Relaxed structures: PdNiSn4

In PdNiSn4, a fraction x of the Pd atoms was replaced by Au. Every composition used one cell of 12 atoms with 2 of these sites, and the atoms and the lattice relaxed.

PdNiSn4 (P4/mmm), relaxed in AM05 (VASP):
{"group": "P4/mmm", "cell": {"a": 4.463, "c": 6.33}, "sites": [["Ni", "1a", 0, 0, 0], ["Pd", "1d", 0.5, 0.5, 0.5], ["Sn", "4i", 0, 0.5, 0.2414]]}

PdNiSn4 (P4/mmm), relaxed in TM (VASP):
{"group": "P4/mmm", "cell": {"a": 4.454, "c": 6.315}, "sites": [["Ni", "1a", 0, 0, 0], ["Pd", "1d", 0.5, 0.5, 0.5], ["Sn", "4i", 0, 0.5, 0.2403]]}

PdAuNi2Sn8 (I4/mmm), relaxed in PBEsol (our DFT code):
{"group": "I4/mmm", "cell": {"a": 6.333, "c": 12.959}, "sites": [["Au", "2b", 0, 0, 0.5], ["Ni", "4d", 0, 0.5, 0.25], ["Pd", "2a", 0, 0, 0], ["Sn", "16m", 0.2466, 0.2466, 0.1313]]}

PdAuNi2Sn8 (I4/mmm), relaxed in AM05 (VASP):
{"group": "I4/mmm", "cell": {"a": 6.327, "c": 12.938}, "sites": [["Au", "2b", 0, 0, 0.5], ["Ni", "4d", 0, 0.5, 0.25], ["Pd", "2a", 0, 0, 0], ["Sn", "16m", 0.2466, 0.2466, 0.1312]]}

PdAuNi2Sn8 (I4/mmm), relaxed in TM (VASP):
{"group": "I4/mmm", "cell": {"a": 6.303, "c": 12.955}, "sites": [["Au", "2b", 0, 0, 0.5], ["Ni", "4d", 0, 0.5, 0.25], ["Pd", "2a", 0, 0, 0], ["Sn", "16m", 0.247, 0.247, 0.1316]]}

PdAuNi2Sn8 (I4/mmm), relaxed in HSE06 (our DFT code):
{"group": "I4/mmm", "cell": {"a": 6.353, "c": 13.022}, "sites": [["Au", "2b", 0, 0, 0.5], ["Ni", "4d", 0, 0.5, 0.25], ["Pd", "2a", 0, 0, 0], ["Sn", "16m", 0.2466, 0.2466, 0.1314]]}

AuNiSn4 (P4/mmm), relaxed in AM05 (VASP):
{"group": "P4/mmm", "cell": {"a": 4.49, "c": 6.615}, "sites": [["Au", "1d", 0.5, 0.5, 0.5], ["Ni", "1a", 0, 0, 0], ["Sn", "4i", 0, 0.5, 0.233]]}

AuNiSn4 (P4/mmm), relaxed in TM (VASP):
{"group": "P4/mmm", "cell": {"a": 4.471, "c": 6.614}, "sites": [["Au", "1d", 0.5, 0.5, 0.5], ["Ni", "1a", 0, 0, 0], ["Sn", "4i", 0, 0.5, 0.2327]]}
